V2FePt5 (Cmmm)

V2FePt5 was built from VPt3 (I4/mmm) by replacing 16.7% of the Pt by Fe in an ordered pattern.

Method
The geometry is from PBEsol (VASP, 500 eV cutoff) under symmetry constraints. Values from the machine-learned potential MACE-MPA-0 follow a separate relaxation.

Computing times, on virtual CPUs of a shared Intel Xeon server
Method | k-points | One run
PBEsol (VASP) | 9×9×7 | not given
SCAN+rVV10 (VASP) | 9×9×7 | not given
MACE-MPA-0 | n/a | under 1 s on 1 CPU
PBEsol+DMFT (w2dynamics) | 8×8×6 | 14 min on 8 CPUs
One run is the wall time to compute the 8-atom cell from scratch, at fixed geometry with those k-points, plus any analysis of its bands, orbitals and charges, which differs between methods. DMFT's k-points and times are for primitive cells, which can have fewer atoms, and one run covers its bands and all the iterations of its loop.

Bulk V2FePt5 was computed with parallel spins. At its relaxed geometry under PBEsol, one antiparallel start ends within 15 meV per magnetic atom, so the true order is left open.

Properties
Property | Method and value
Formation energy (eV/atom) | MACE-MPA-0 gives −0.456
Volume per atom (Å³) | MACE-MPA-0 gives 14.57
Bulk modulus (GPa) | MACE-MPA-0 gives 245

r2SCAN in the program GPAW has no result, as it didn't converge within the allowed steps. Dynamical mean-field theory (PBEsol+DMFT in w2dynamics; U = 6.6 eV and J = 0.82 eV on Fe d; U = 4.9 eV and J = 0.64 eV on V d) describes the paramagnet at 600 K. Such results depend on U and J. The paramagnet is a bad metal, in which d electrons of Fe scatter too strongly to form quasiparticles, so it has no mass enhancement. It has unscreened d moments of up to 2.3 μB.

Stability
At 0 K, MACE-MPA-0 finds no imaginary vibration in a supercell of 64 atoms. Its PBEsol energy of mixing from VPt3 and VFe3 in the I4/mmm structure is −55 meV/atom.

Structure
The crystal is orthorhombic (Cmmm). Its primitive cell in fractional coordinates:
a, b, c = 4.697, 4.697, 5.403 Å; α, β, γ = 90°, 90°, 69.95°
V 0 0 0
V 0.5 0.5 0.5
Fe 0.5 0.5 0
Pt 0 0 0.5
Pt 0.5 0 0.2452
Pt 0 0.5 0.7548
Pt 0 0.5 0.2452
Pt 0.5 0 0.7548